Relaxed structures: Sn3Pb3C4Ge2

In Sn3Pb3C4Ge2, every Sn atom was replaced by Zr, Hf or Ta. Each began in the structure of Sn3Pb3C4Ge2, and the atoms and the lattice relaxed within its symmetry.

Sn3Pb3C4Ge2 (Pmm2), relaxed in PBEsol (VASP):
{"group": "Pmm2", "cell": {"a": 3.824, "b": 3.9, "c": 16.886}, "sites": [["C", "1a", 0, 0, 0.0258], ["C", "1a", 0, 0, 0.3146], ["C", "1d", 0.5, 0.5, 0.1804], ["C", "1d", 0.5, 0.5, 0.4688], ["Ge", "1a", 0, 0, 0.6568], ["Ge", "1d", 0.5, 0.5, 0.8563], ["Pb", "1b", 0, 0.5, 0.1034], ["Pb", "1b", 0, 0.5, 0.3907], ["Pb", "1c", 0.5, 0, 0.5436], ["Sn", "1b", 0, 0.5, 0.7555], ["Sn", "1c", 0.5, 0, 0.2469], ["Sn", "1c", 0.5, 0, 0.9571]]}
